Relaxed structures: PbSrTi2O6

Hydrostatic pressure was applied to PbSrTi2O6. The atoms and the lattice relaxed at each pressure.

PbSrTi2O6 (P4/mmm), unstable to distortion according to a learned potential, relaxed in revTPSS (VASP):
{"group": "P4/mmm", "cell": {"a": 5.57, "c": 3.941}, "sites": [["O", "2e", 0, 0.5, 0.5], ["O", "4j", 0.2528, 0.2528, 0], ["Pb", "1b", 0, 0, 0.5], ["Sr", "1d", 0.5, 0.5, 0.5], ["Ti", "2f", 0, 0.5, 0]]}

PbSrTi2O6 (P4/mmm), unstable to distortion according to a learned potential, relaxed in revPBE (SIESTA):
{"group": "P4/mmm", "cell": {"a": 5.628, "c": 3.982}, "sites": [["O", "2e", 0, 0.5, 0.5], ["O", "4j", 0.253, 0.253, 0], ["Pb", "1b", 0, 0, 0.5], ["Sr", "1d", 0.5, 0.5, 0.5], ["Ti", "2f", 0, 0.5, 0]]}

PbSrTi2O6 (P4/mmm), at 5 GPa, relaxed in r2SCAN (VASP):
{"group": "P4/mmm", "cell": {"a": 5.507, "c": 3.896}, "sites": [["O", "2e", 0, 0.5, 0.5], ["O", "4j", 0.2528, 0.2528, 0], ["Pb", "1b", 0, 0, 0.5], ["Sr", "1d", 0.5, 0.5, 0.5], ["Ti", "2f", 0, 0.5, 0]]}

PbSrTi2O6 (P4/mmm), at 5 GPa, relaxed in PBE (VASP):
{"group": "P4/mmm", "cell": {"a": 5.541, "c": 3.921}, "sites": [["O", "2e", 0, 0.5, 0.5], ["O", "4j", 0.253, 0.253, 0], ["Pb", "1b", 0, 0, 0.5], ["Sr", "1d", 0.5, 0.5, 0.5], ["Ti", "2f", 0, 0.5, 0]]}

PbSrTi2O6 (P4/mmm), at 5 GPa, relaxed in revTPSS (VASP):
{"group": "P4/mmm", "cell": {"a": 5.522, "c": 3.907}, "sites": [["O", "2e", 0, 0.5, 0.5], ["O", "4j", 0.2529, 0.2529, 0], ["Pb", "1b", 0, 0, 0.5], ["Sr", "1d", 0.5, 0.5, 0.5], ["Ti", "2f", 0, 0.5, 0]]}

PbSrTi2O6 (P4/mmm), at 5 GPa, relaxed in revPBE (SIESTA):
{"group": "P4/mmm", "cell": {"a": 5.575, "c": 3.943}, "sites": [["O", "2e", 0, 0.5, 0.5], ["O", "4j", 0.2531, 0.2531, 0], ["Pb", "1b", 0, 0, 0.5], ["Sr", "1d", 0.5, 0.5, 0.5], ["Ti", "2f", 0, 0.5, 0]]}

PbSrTi2O6 (P4/mmm), at 10 GPa, relaxed in r2SCAN (VASP):
{"group": "P4/mmm", "cell": {"a": 5.466, "c": 3.867}, "sites": [["O", "2e", 0, 0.5, 0.5], ["O", "4j", 0.2529, 0.2529, 0], ["Pb", "1b", 0, 0, 0.5], ["Sr", "1d", 0.5, 0.5, 0.5], ["Ti", "2f", 0, 0.5, 0]]}

PbSrTi2O6 (P4/mmm), at 10 GPa, relaxed in PBE (VASP):
{"group": "P4/mmm", "cell": {"a": 5.496, "c": 3.889}, "sites": [["O", "2e", 0, 0.5, 0.5], ["O", "4j", 0.2531, 0.2531, 0], ["Pb", "1b", 0, 0, 0.5], ["Sr", "1d", 0.5, 0.5, 0.5], ["Ti", "2f", 0, 0.5, 0]]}

PbSrTi2O6 (P4/mmm), at 10 GPa, relaxed in revTPSS (VASP):
{"group": "P4/mmm", "cell": {"a": 5.479, "c": 3.877}, "sites": [["O", "2e", 0, 0.5, 0.5], ["O", "4j", 0.253, 0.253, 0], ["Pb", "1b", 0, 0, 0.5], ["Sr", "1d", 0.5, 0.5, 0.5], ["Ti", "2f", 0, 0.5, 0]]}

PbSrTi2O6 (P4/mmm), at 10 GPa, relaxed in revPBE (SIESTA):
{"group": "P4/mmm", "cell": {"a": 5.527, "c": 3.911}, "sites": [["O", "2e", 0, 0.5, 0.5], ["O", "4j", 0.2533, 0.2533, 0], ["Pb", "1b", 0, 0, 0.5], ["Sr", "1d", 0.5, 0.5, 0.5], ["Ti", "2f", 0, 0.5, 0]]}

PbSrTi2O6 (P4/mmm), at 20 GPa, relaxed in r2SCAN (VASP):
{"group": "P4/mmm", "cell": {"a": 5.394, "c": 3.816}, "sites": [["O", "2e", 0, 0.5, 0.5], ["O", "4j", 0.2531, 0.2531, 0], ["Pb", "1b", 0, 0, 0.5], ["Sr", "1d", 0.5, 0.5, 0.5], ["Ti", "2f", 0, 0.5, 0]]}

PbSrTi2O6 (P4/mmm), at 20 GPa, relaxed in PBE (VASP):
{"group": "P4/mmm", "cell": {"a": 5.418, "c": 3.834}, "sites": [["O", "2e", 0, 0.5, 0.5], ["O", "4j", 0.2533, 0.2533, 0], ["Pb", "1b", 0, 0, 0.5], ["Sr", "1d", 0.5, 0.5, 0.5], ["Ti", "2f", 0, 0.5, 0]]}

PbSrTi2O6 (P4/mmm), at 20 GPa, relaxed in revTPSS (VASP):
{"group": "P4/mmm", "cell": {"a": 5.405, "c": 3.824}, "sites": [["O", "2e", 0, 0.5, 0.5], ["O", "4j", 0.2532, 0.2532, 0], ["Pb", "1b", 0, 0, 0.5], ["Sr", "1d", 0.5, 0.5, 0.5], ["Ti", "2f", 0, 0.5, 0]]}

PbSrTi2O6 (P4/mmm), at 20 GPa, relaxed in revPBE (SIESTA):
{"group": "P4/mmm", "cell": {"a": 5.447, "c": 3.853}, "sites": [["O", "2e", 0, 0.5, 0.5], ["O", "4j", 0.2535, 0.2535, 0], ["Pb", "1b", 0, 0, 0.5], ["Sr", "1d", 0.5, 0.5, 0.5], ["Ti", "2f", 0, 0.5, 0]]}
